Relaxed structures: HgMg2ZnSeTe3

In HgMg2ZnSeTe3, every Hg atom was replaced by Be, Cd or Pb. Each began in the structure of HgMg2ZnSeTe3, and the atoms and the lattice relaxed within its symmetry.

HgMg2ZnSeTe3 (Amm2), relaxed in r2SCAN:
{"group": "Amm2", "cell": {"a": 4.441, "b": 8.96, "c": 12.476}, "sites": [["Hg", "2b", 0.5, 0, 0.75], ["Mg", "4d", 0, 0.2321, 0.494], ["Se", "2a", 0, 0, 0.3664], ["Te", "2a", 0, 0, 0.8853], ["Te", "4e", 0.5, 0.2384, 0.1272], ["Zn", "2b", 0.5, 0, 0.256]]}

BeMg2ZnSeTe3 (Amm2), relaxed in PBEsol:
{"group": "Amm2", "cell": {"a": 4.196, "b": 8.461, "c": 12.307}, "sites": [["Be", "2b", 0.5, 0, 0.7511], ["Mg", "4d", 0, 0.2382, 0.4942], ["Se", "2a", 0, 0, 0.3659], ["Te", "2a", 0, 0, 0.8594], ["Te", "4e", 0.5, 0.2384, 0.6394], ["Zn", "2b", 0.5, 0, 0.2563]]}

BeMg2ZnSeTe3 (Amm2), relaxed in HSE06:
{"group": "Amm2", "cell": {"a": 4.232, "b": 8.528, "c": 12.334}, "sites": [["Be", "2b", 0.5, 0, 0.7505], ["Mg", "4d", 0, 0.2387, 0.4943], ["Se", "2a", 0, 0, 0.3679], ["Te", "2a", 0, 0, 0.8596], ["Te", "4e", 0.5, 0.2377, 0.6384], ["Zn", "2b", 0.5, 0, 0.2568]]}

CdMg2ZnSeTe3 (Amm2), relaxed in PBEsol:
{"group": "Amm2", "cell": {"a": 4.395, "b": 8.892, "c": 12.444}, "sites": [["Cd", "2b", 0.5, 0, 0.7508], ["Mg", "4d", 0, 0.232, 0.4938], ["Se", "2a", 0, 0, 0.3645], ["Te", "2a", 0, 0, 0.8842], ["Te", "4e", 0.5, 0.2397, 0.1286], ["Zn", "2b", 0.5, 0, 0.2557]]}

CdMg2ZnSeTe3 (Amm2), relaxed in HSE06:
{"group": "Amm2", "cell": {"a": 4.439, "b": 8.952, "c": 12.539}, "sites": [["Cd", "2b", 0.5, 0, 0.7504], ["Mg", "4d", 0, 0.2336, 0.4941], ["Se", "2a", 0, 0, 0.3673], ["Te", "2a", 0, 0, 0.8837], ["Te", "4e", 0.5, 0.2401, 0.1272], ["Zn", "2b", 0.5, 0, 0.2561]]}

PbMg2ZnSeTe3 (Amm2), relaxed in PBEsol:
{"group": "Amm2", "cell": {"a": 4.215, "b": 11.422, "c": 8.668}, "sites": [["Mg", "4d", 0, 0.2444, 0.4218], ["Pb", "2b", 0.5, 0, 0.6985], ["Se", "2a", 0, 0, 0.4164], ["Te", "2a", 0, 0, 0.9442], ["Te", "4e", 0.5, 0.2273, 0.172], ["Zn", "2b", 0.5, 0, 0.2534]]}

PbMg2ZnSeTe3 (Amm2), relaxed in HSE06:
{"group": "Amm2", "cell": {"a": 4.269, "b": 11.445, "c": 8.817}, "sites": [["Mg", "4d", 0, 0.2446, 0.4231], ["Pb", "2b", 0.5, 0, 0.6989], ["Se", "2a", 0, 0, 0.4167], ["Te", "2a", 0, 0, 0.937], ["Te", "4e", 0.5, 0.2264, 0.1713], ["Zn", "2b", 0.5, 0, 0.2587]]}

PbMg2ZnSeTe3 (Amm2), held on the lattice of HgMg2ZnSeTe3, relaxed in r2SCAN:
{"group": "Amm2", "cell": {"a": 4.443, "b": 8.96, "c": 12.472}, "sites": [["Mg", "4d", 0, 0.2285, 0.4955], ["Pb", "2b", 0.5, 0, 0.7448], ["Se", "2a", 0, 0, 0.3677], ["Te", "2a", 0, 0, 0.9005], ["Te", "4e", 0.5, 0.2157, 0.1176], ["Zn", "2b", 0.5, 0, 0.2608]]}

PbMg2ZnSeTe3 (Amm2), held on the lattice of HgMg2ZnSeTe3, relaxed in PBEsol:
{"group": "Amm2", "cell": {"a": 4.41, "b": 8.909, "c": 12.4}, "sites": [["Mg", "4d", 0, 0.2323, 0.4967], ["Pb", "2b", 0.5, 0, 0.7343], ["Se", "2a", 0, 0, 0.3722], ["Te", "2a", 0, 0, 0.8917], ["Te", "4e", 0.5, 0.205, 0.1187], ["Zn", "2b", 0.5, 0, 0.2712]]}

PbMg2ZnSeTe3 (Amm2), held on the lattice of HgMg2ZnSeTe3, relaxed in HSE06:
{"group": "Amm2", "cell": {"a": 4.448, "b": 8.958, "c": 12.504}, "sites": [["Mg", "4d", 0, 0.2281, 0.4956], ["Pb", "2b", 0.5, 0, 0.7465], ["Se", "2a", 0, 0, 0.3674], ["Te", "2a", 0, 0, 0.9015], ["Te", "4e", 0.5, 0.2174, 0.1169], ["Zn", "2b", 0.5, 0, 0.2595]]}
